Relaxed structures: Rb2NaHgF6

In Rb2NaHgF6, one F atom in 24 was replaced by O or S. All runs used one cell of 40 atoms, in which the atoms and the lattice relaxed.

Rb2NaHgF6 (Fm-3m), relaxed in PBEsol:
{"group": "Fm-3m", "cell": {"a": 8.797}, "sites": [["F", "24e", 0, 0, 0.2538], ["Hg", "4b", 0, 0, 0.5], ["Na", "4a", 0, 0, 0], ["Rb", "8c", 0.25, 0.25, 0.25]]}

Rb2NaHgF6 (Fm-3m), relaxed in HSEsol (doubtful: the cells may differ in a second way, such as a distortion that only some of them made, so their differences needn't come from the stated change):
{"group": "Fm-3m", "cell": {"a": 8.733}, "sites": [["F", "24e", 0, 0, 0.2545], ["Hg", "4b", 0, 0, 0.5], ["Na", "4a", 0, 0, 0], ["Rb", "8c", 0.25, 0.25, 0.25]]}

O substituting for F in Rb2NaHgF6 (Fm-3m), 1 in 24, relaxed in r2SCAN (doubtful: the cells may differ in a second way, such as a distortion that only some of them made, so their differences needn't come from the stated change):
{"group": "P4mm", "cell": {"a": 8.862, "c": 8.576}, "sites": [["F", "1a", 0, 0, 0.2574], ["F", "1a", 0, 0, 0.7416], ["F", "1b", 0.5, 0.5, 0.732], ["F", "2c", 0, 0.5, 0.2421], ["F", "2c", 0, 0.5, 0.7565], ["F", "4e", 0, 0.2499, 0.998], ["F", "4e", 0, 0.251, 0.5006], ["F", "4f", 0.2515, 0.5, 0.001], ["F", "4f", 0.2545, 0.5, 0.5018], ["Hg", "1a", 0, 0, 0.4993], ["Hg", "1b", 0.5, 0.5, 0.4974], ["Hg", "2c", 0, 0.5, 0.9992], ["Na", "1a", 0, 0, 0.0001], ["Na", "1b", 0.5, 0.5, 0.9993], ["Na", "2c", 0, 0.5, 0.499], ["O", "1b", 0.5, 0.5, 0.2756], ["Rb", "4d", 0.2477, 0.2477, 0.752], ["Rb", "4d", 0.2499, 0.2499, 0.2474]]}

O substituting for F in Rb2NaHgF6 (Fm-3m), 1 in 24, relaxed in PBEsol:
{"group": "P4mm", "cell": {"a": 8.867, "c": 8.637}, "sites": [["F", "1a", 0, 0, 0.2561], ["F", "1a", 0, 0, 0.7427], ["F", "1b", 0.5, 0.5, 0.7291], ["F", "2c", 0, 0.5, 0.2428], ["F", "2c", 0, 0.5, 0.7557], ["F", "4e", 0, 0.2493, 0.5012], ["F", "4e", 0, 0.2517, 0.9969], ["F", "4f", 0.2504, 0.5, 0.0029], ["F", "4f", 0.2549, 0.5, 0.5022], ["Hg", "1a", 0, 0, 0.499], ["Hg", "1b", 0.5, 0.5, 0.4972], ["Hg", "2c", 0, 0.5, 0.9992], ["Na", "1a", 0, 0, 0.0003], ["Na", "1b", 0.5, 0.5, 0.9991], ["Na", "2c", 0, 0.5, 0.4989], ["O", "1b", 0.5, 0.5, 0.2769], ["Rb", "4d", 0.2459, 0.2459, 0.7513], ["Rb", "4d", 0.2502, 0.2502, 0.2471]]}

O substituting for F in Rb2NaHgF6 (Fm-3m), 1 in 24, relaxed in HSE06 (doubtful: the cells may differ in a second way, such as a distortion that only some of them made, so their differences needn't come from the stated change):
{"group": "P4mm", "cell": {"a": 8.97, "c": 8.634}, "sites": [["F", "1a", 0, 0, 0.2676], ["F", "1a", 0, 0, 0.7321], ["F", "1b", 0.5, 0.5, 0.732], ["F", "2c", 0, 0.5, 0.2365], ["F", "2c", 0, 0.5, 0.7622], ["F", "4e", 0, 0.2482, 0.5011], ["F", "4e", 0, 0.2506, 0.9979], ["F", "4f", 0.2505, 0.5, 0.9991], ["F", "4f", 0.2575, 0.5, 0.501], ["Hg", "1a", 0, 0, 0.4996], ["Hg", "1b", 0.5, 0.5, 0.498], ["Hg", "2c", 0, 0.5, 0.9993], ["Na", "1a", 0, 0, 0.0009], ["Na", "1b", 0.5, 0.5, 0.9977], ["Na", "2c", 0, 0.5, 0.4993], ["O", "1b", 0.5, 0.5, 0.279], ["Rb", "4d", 0.2516, 0.2516, 0.7544], ["Rb", "4d", 0.2554, 0.2554, 0.246]]}
